CH2As4 (Pm)

CH2As4 was derived from CH2N4 (P1) by replacing N by As.

How was it computed?
The geometry is from rVV10 (our DFT code, 420 eV cutoff) under symmetry constraints. Values from r2SCAN+D3(BJ) (our DFT code) follow a separate relaxation.

Computing times, on virtual CPUs of a shared AMD EPYC server
Method | k-points | One run
rVV10 (our DFT code) | 8×6×6 | 50 s on 1 CPU
r2SCAN+D3(BJ) (our DFT code) | 8×6×6 | 52 s on 1 CPU
HSE06+D3(BJ) (our DFT code) | 8×6×6 | 1.9 min on 4 CPUs
One run is the wall time to compute the 7-atom cell from scratch, at fixed geometry with those k-points, plus any analysis of its bands, orbitals and charges, which differs between methods.

An atom moved by 1.1 Å as the cell relaxed, so its bonds may not be those that it was built with. The cell's proportions changed by 67% as it relaxed. The formation energy's elemental references include diamond-cubic C.

Where are the atoms?
data_CH2As4
_symmetry_space_group_name_H-M 'Pm'
_symmetry_Int_Tables_number 6
_cell_length_a 6.31
_cell_length_b 3.564
_cell_length_c 6.345
_cell_angle_alpha 90
_cell_angle_beta 117.7
_cell_angle_gamma 90
loop_
_atom_site_label
_atom_site_fract_x
_atom_site_fract_y
_atom_site_fract_z
H1 0.9871 0 0.3905
H2 0.1798 0.5 0.1079
C1 0.9831 0.5 0.0268
As1 0.8519 0.5 0.6695
As2 0.8785 0 0.1166
As3 0.5308 0 0.5537
As4 0.4452 0 0.8948

What is known of its stability?
At 0 K, rVV10 finds it unstable, with imaginary vibration at the zone centre (down to 42i cm⁻¹), though vdW-DF3-opt1 in the program Quantum ESPRESSO finds no imaginary vibration at the zone centre. In rVV10 it is unstable against its elements.

What does the calculation predict?
Property | rVV10 | r2SCAN+D3(BJ)
Formation energy (eV/atom) | 0.330 | 0.311
Volume per atom (Å³) | 18.05 | 17.34
Highest TO phonon at Γ (cm⁻¹) | 2974 | 3062

It has no band gap in rVV10. PBEsol+D3(BJ) in the program VASP has no result, as its relaxation didn't settle in 14 steps. The machine-learned potential PET-OMAD-S+D3(BJ) has no result, as it relaxes the crystal to another structure.